Relaxed structures: BaCu2S2

Films of BaCu2S2 with (001) faces were cut to different thicknesses. Each has the bulk's composition, and bare surfaces. The in-plane lattice was held at the bulk's, and all atoms relaxed.

BaCu2S2 (Pnma), relaxed in r2SCAN:
{"group": "Pnma", "cell": {"a": 9.239, "b": 4.027, "c": 10.353}, "sites": [["Ba", "4c", 0.2395, 0.25, 0.824], ["Cu", "4c", 0.0564, 0.25, 0.1141], ["Cu", "4c", 0.083, 0.25, 0.5438], ["S", "4c", 0.0186, 0.75, 0.6667], ["S", "4c", 0.1566, 0.75, 0.0413]]}

BaCu2S2 (Pnma), relaxed in PBEsol:
{"group": "Pnma", "cell": {"a": 9.1, "b": 3.97, "c": 10.195}, "sites": [["Ba", "4c", 0.242, 0.25, 0.8246], ["Cu", "4c", 0.053, 0.25, 0.1143], ["Cu", "4c", 0.0838, 0.25, 0.5446], ["S", "4c", 0.022, 0.75, 0.6665], ["S", "4c", 0.1557, 0.75, 0.0411]]}

BaCu2S2 (Pnma), relaxed in HSE06:
{"group": "Pnma", "cell": {"a": 9.334, "b": 4.046, "c": 10.357}, "sites": [["Ba", "4c", 0.2419, 0.25, 0.8229], ["Cu", "4c", 0.0547, 0.25, 0.1106], ["Cu", "4c", 0.0836, 0.25, 0.5449], ["S", "4c", 0.018, 0.75, 0.6679], ["S", "4c", 0.1589, 0.75, 0.039]]}

The (001) surface of BaCu2S2 (Pnma), 5.1 Å film, relaxed in r2SCAN:
10
Lattice="9.2391 0 0 0 4.0264 0 0 0 16.5767" pbc="T T F"
Cu 5.966 1.007 6.475
S 4.925 3.02 6.49
S 8.177 1.007 6.995
Ba 2.828 1.007 7.35
Cu 9.024 3.02 7.514
Cu 0.215 1.007 9.063
Ba 6.411 3.02 9.227
S 1.062 3.02 9.581
S 4.314 1.007 10.087
Cu 3.273 3.02 10.102

The (001) surface of BaCu2S2 (Pnma), 5.1 Å film, relaxed in PBEsol:
10
Lattice="9.1007 0 0 0 3.97 0 0 0 16.5767" pbc="T T F"
Cu 5.884 0.992 6.522
S 4.85 2.977 6.531
S 8.084 0.992 6.955
Ba 2.77 0.992 7.352
Cu 8.916 2.977 7.525
Cu 0.185 0.992 9.051
Ba 6.331 2.977 9.225
S 1.016 2.977 9.621
S 4.251 0.992 10.046
Cu 3.217 2.977 10.055

The (001) surface of BaCu2S2 (Pnma), 5.1 Å film, relaxed in HSE06:
10
Lattice="9.3329 0 0 0 4.0472 0 0 0 16.5767" pbc="T T F"
Cu 5.976 1.012 6.415
S 4.901 3.035 6.476
S 8.175 1.012 7.106
Ba 2.882 1.012 7.422
Cu 9.108 3.035 7.47
Cu 0.225 1.012 9.107
Ba 6.451 3.035 9.155
S 1.158 3.035 9.471
S 4.432 1.012 10.101
Cu 3.357 3.035 10.162

The (001) surface of BaCu2S2 (Pnma), 10.2 Å film, relaxed in r2SCAN:
20
Lattice="9.2391 0 0 0 4.0264 0 0 0 21.6743" pbc="T T F"
Ba 2.414 1.007 6.76
S 4.706 3.02 6.835
Cu 5.738 1.007 6.867
S 7.945 1.007 7.215
Cu 8.834 3.02 7.414
S 1.407 3.02 8.823
Cu 3.744 3.02 8.98
Cu 0.437 1.007 9.442
Ba 6.771 3.02 9.777
S 4.199 1.007 10.153
S 8.819 1.007 11.521
Ba 2.151 3.02 11.898
Cu 5.056 1.007 12.233
Cu 8.364 3.02 12.694
S 6.027 3.02 12.851
Cu 4.214 3.02 14.261
S 3.326 1.007 14.459
Cu 1.118 1.007 14.807
S 0.087 3.02 14.839
Ba 7.033 1.007 14.914

The (001) surface of BaCu2S2 (Pnma), 10.2 Å film, relaxed in PBEsol:
20
Lattice="9.1007 0 0 0 3.97 0 0 0 21.6743" pbc="T T F"
Ba 2.373 0.992 6.807
S 4.635 2.977 6.869
Cu 5.64 0.992 6.959
S 7.829 0.992 7.284
Cu 8.73 2.977 7.495
S 1.418 2.977 8.861
Cu 3.714 2.977 8.998
Cu 0.338 0.992 9.384
Ba 6.673 2.977 9.825
S 4.154 0.992 10.168
S 8.705 0.992 11.506
Ba 2.123 2.977 11.849
Cu 4.888 0.992 12.291
Cu 8.264 2.977 12.677
S 5.968 2.977 12.813
Cu 4.18 2.977 14.179
S 3.278 0.992 14.39
Cu 1.09 0.992 14.715
S 0.085 2.977 14.806
Ba 6.923 0.992 14.867

The (001) surface of BaCu2S2 (Pnma), 10.2 Å film, relaxed in HSE06:
20
Lattice="9.3329 0 0 0 4.0472 0 0 0 21.6743" pbc="T T F"
Ba 2.487 1.012 6.769
S 4.725 3.035 6.76
Cu 5.785 1.012 6.874
S 7.991 1.012 7.362
Cu 8.902 3.035 7.427
S 1.464 3.035 8.77
Cu 3.835 3.035 8.954
Cu 0.345 1.012 9.355
Ba 6.841 3.035 9.861
S 4.29 1.012 10.153
S 8.956 1.012 11.521
Ba 2.174 3.035 11.813
Cu 5.011 1.012 12.319
Cu 8.501 3.035 12.721
S 6.13 3.035 12.905
Cu 4.235 3.035 14.247
S 3.325 1.012 14.312
Cu 1.118 1.012 14.8
Ba 7.154 1.012 14.906
S 0.059 3.035 14.914

The (001) surface of BaCu2S2 (Pnma), 15.3 Å film, relaxed in r2SCAN:
30
Lattice="9.2391 0 0 0 4.0264 0 0 0 26.7719" pbc="T T F"
S 4.952 3.02 6.543
Ba 2.666 1.007 6.615
Cu 6.01 1.007 6.644
S 8.212 1.007 7.081
Cu 9.12 3.02 7.258
S 1.683 3.02 8.741
Cu 4.127 3.02 8.725
Cu 0.966 1.007 9.579
Ba 7.199 3.02 9.67
S 4.629 1.007 9.849
S 9.207 1.007 11.624
Ba 2.709 3.02 11.723
Cu 5.563 1.007 11.888
S 6.177 3.02 12.722
Cu 8.558 3.02 12.801
Cu 0.681 1.007 13.97
S 3.062 1.007 14.049
Cu 3.676 3.02 14.884
Ba 6.53 1.007 15.049
S 0.032 3.02 15.148
S 4.61 3.02 16.923
Ba 2.04 1.007 17.102
Cu 8.273 3.02 17.193
Cu 5.112 1.007 18.046
S 7.556 1.007 18.031
Cu 0.119 1.007 19.513
S 1.027 3.02 19.691
Cu 3.229 3.02 20.127
S 4.287 1.007 20.229
Ba 6.573 3.02 20.157

The (001) surface of BaCu2S2 (Pnma), 15.3 Å film, relaxed in PBEsol:
30
Lattice="9.1007 0 0 0 3.97 0 0 0 26.7719" pbc="T T F"
Ba 2.464 0.992 6.721
S 4.717 2.977 6.678
Cu 5.702 0.992 6.988
S 7.87 0.992 7.481
Cu 8.799 2.977 7.57
S 1.573 2.977 8.808
Cu 3.924 2.977 8.836
Cu 0.528 0.992 9.47
S 4.39 0.992 10.029
Ba 6.834 2.977 9.976
S 8.898 0.992 11.665
Ba 2.395 2.977 11.678
Cu 5.03 0.992 12.219
S 5.982 2.977 12.911
Cu 8.35 2.977 12.878
Cu 0.75 0.992 13.894
S 3.119 0.992 13.861
Cu 4.07 2.977 14.553
Ba 6.705 0.992 15.094
S 0.203 2.977 15.107
S 4.711 2.977 16.743
Ba 2.267 0.992 16.796
Cu 8.573 2.977 17.301
Cu 5.177 0.992 17.936
S 7.528 0.992 17.964
Cu 0.301 0.992 19.201
S 1.23 2.977 19.291
Cu 3.399 2.977 19.783
S 4.384 0.992 20.094
Ba 6.637 2.977 20.05

The (001) surface of BaCu2S2 (Pnma), 20.4 Å film, relaxed in r2SCAN:
40
Lattice="9.2391 0 0 0 4.0264 0 0 0 31.8694" pbc="T T F"
Ba 2.475 1.007 6.585
S 4.754 3.02 6.567
Cu 5.772 1.007 6.794
S 7.955 1.007 7.322
Cu 8.865 3.02 7.412
S 1.529 3.02 8.678
Cu 3.926 3.02 8.737
Cu 0.534 1.007 9.385
S 4.404 1.007 9.948
Ba 6.887 3.02 9.858
S 8.976 1.007 11.56
Ba 2.387 3.02 11.608
Cu 5.098 1.007 12.139
Cu 8.372 3.02 12.807
S 5.988 3.02 12.883
Cu 0.657 1.007 13.802
S 3.09 1.007 13.841
Cu 3.958 3.02 14.607
S 0.064 3.02 15.018
Ba 6.702 1.007 15.127
Ba 2.083 1.007 16.743
S 4.684 3.02 16.851
Cu 8.578 3.02 17.263
S 7.709 1.007 18.028
Cu 5.277 1.007 18.068
S 1.369 3.02 18.986
Cu 3.752 3.02 19.062
Cu 0.478 1.007 19.73
S 4.356 1.007 20.309
Ba 7.007 3.02 20.261
S 9.023 1.007 21.922
Ba 2.267 3.02 22.011
Cu 5.153 1.007 22.485
Cu 8.545 3.02 23.132
S 6.149 3.02 23.191
S 3.336 1.007 24.548
Cu 4.246 3.02 24.458
Cu 1.152 1.007 25.075
Ba 7.095 1.007 25.284
S 0.134 3.02 25.303

The (001) surface of BaCu2S2 (Pnma), 20.4 Å film, relaxed in PBEsol:
40
Lattice="9.1007 0 0 0 3.97 0 0 0 31.8694" pbc="T T F"
Ba 2.407 0.992 6.711
S 4.661 2.977 6.677
Cu 5.641 0.992 6.996
S 7.811 0.992 7.482
Cu 8.737 2.977 7.579
S 1.522 2.977 8.795
Cu 3.871 2.977 8.835
Cu 0.45 0.992 9.443
S 4.329 0.992 10.04
Ba 6.768 2.977 9.99
S 8.82 0.992 11.63
Ba 2.33 2.977 11.668
Cu 4.972 0.992 12.232
Cu 8.26 2.977 12.869
S 5.903 2.977 12.958
Cu 0.678 0.992 13.833
S 3.068 0.992 13.856
Cu 3.991 2.977 14.594
S 0.12 2.977 15.04
Ba 6.666 0.992 15.153
Ba 2.116 0.992 16.717
S 4.671 2.977 16.83
Cu 8.541 2.977 17.276
Cu 5.228 0.992 18.037
S 7.618 0.992 18.013
S 1.353 2.977 18.911
Cu 3.71 2.977 19
Cu 0.422 0.992 19.637
S 4.269 0.992 20.239
Ba 6.88 2.977 20.202
S 8.879 0.992 21.83
Ba 2.218 2.977 21.879
Cu 5 0.992 22.427
Cu 8.422 2.977 23.035
S 6.073 2.977 23.074
Cu 4.187 2.977 24.29
S 3.261 0.992 24.388
Cu 1.091 0.992 24.874
Ba 6.957 0.992 25.158
S 0.111 2.977 25.192

The (001) surface of BaCu2S2 (Pnma), 20.4 Å film, relaxed in HSE06:
40
Lattice="9.3329 0 0 0 4.0472 0 0 0 31.8694" pbc="T T F"
S 4.767 3.035 6.521
Ba 2.54 1.012 6.61
Cu 5.816 1.012 6.807
S 7.996 1.012 7.446
Cu 8.919 3.035 7.421
S 1.558 3.035 8.636
Cu 3.992 3.035 8.734
Cu 0.459 1.012 9.328
Ba 6.932 3.035 9.921
S 4.454 1.012 9.966
S 9.076 1.012 11.56
Ba 2.384 3.035 11.575
Cu 5.1 1.012 12.206
Cu 8.466 3.035 12.82
S 6.074 3.035 12.931
Cu 0.693 1.012 13.809
S 3.109 1.012 13.8
Cu 4.076 3.035 14.531
S 0.082 3.035 15.045
Ba 6.834 1.012 15.156
Ba 2.168 1.012 16.713
S 4.748 3.035 16.825
Cu 8.742 3.035 17.338
Cu 5.359 1.012 18.06
S 7.776 1.012 18.07
S 1.407 3.035 18.939
Cu 3.8 3.035 19.05
Cu 0.434 1.012 19.663
S 4.41 1.012 20.31
Ba 7.051 3.035 20.295
S 9.121 1.012 21.904
Ba 2.266 3.035 21.948
Cu 5.126 1.012 22.542
Cu 8.659 3.035 23.136
S 6.225 3.035 23.234
S 3.329 1.012 24.423
Cu 4.253 3.035 24.448
Cu 1.149 1.012 25.062
Ba 7.206 1.012 25.259
S 0.101 3.035 25.348
